Trigonal Cu4SnAs10 from first principles

Cu4SnAs10 was modelled from Cu4SnSb10 (R3m; itself made from Cu4SnP10 by substitution) by replacing Sb by As.

Method
GPAW relaxed the cell in PBE, with GPAW's PBE PAW data sets, plane waves to 550 eV, Gaussian smearing of 0.1 eV. That geometry also served for the hybrid HSE06 (VASP) and LAK (VASP). A copy was also relaxed with the machine-learned potential MACE-MPA-0.

Computing times, on virtual CPUs of a shared server
Method | k-points | One run
PBE (GPAW) | 4×4×4 | 4.8 min on 2 CPUs
LAK (VASP) | 4×4×4 | not given
HSE06 (VASP) | 2×2×2 | not given
MACE-MPA-0 | n/a | under 1 s on 1 CPU
One run is the wall time to compute the 15-atom cell from scratch, at fixed geometry with those k-points, plus any analysis of its bands, orbitals and charges, which differs between methods.

Structure
data_Cu4SnAs10
_symmetry_space_group_name_H-M 'R3m'
_symmetry_Int_Tables_number 160
_cell_length_a 7.897
_cell_length_b 7.897
_cell_length_c 19.252
_cell_angle_alpha 90
_cell_angle_beta 90
_cell_angle_gamma 120
loop_
_atom_site_label
_atom_site_fract_x
_atom_site_fract_y
_atom_site_fract_z
Cu1 0 0 0.0009
Cu2 0.1663 0.3326 0.2051
Sn1 0 0 0.4256
As1 0.3298 0.1649 0.1691
As2 0 0 0.8782
As3 0.3268 0.1634 0.0418
As4 0.164 0.3281 0.3306

Properties
Band gap (eV): PBE gives 0.00, HSE06 gives 0.61, LAK gives 0.32
Formation energy (eV/atom): PBE gives 0.039, MACE-MPA-0 gives 0.029
Volume per atom (Å³): PBE gives 23.11, MACE-MPA-0 gives 22.88
Bulk modulus (GPa): MACE-MPA-0 gives 46
Harmonic-mean electron mass (m_e): LAK gives 0.181
Harmonic-mean hole mass (m_e): LAK gives 0.28

It has no band gap in PBE. Local-orbital LDA in the program SIESTA disagrees on the volume per atom, giving 20.56 Å³.

Stability
At 0 K, local-orbital LDA in the program SIESTA finds no imaginary vibration at the zone centre. In PBE it is unstable against its elements.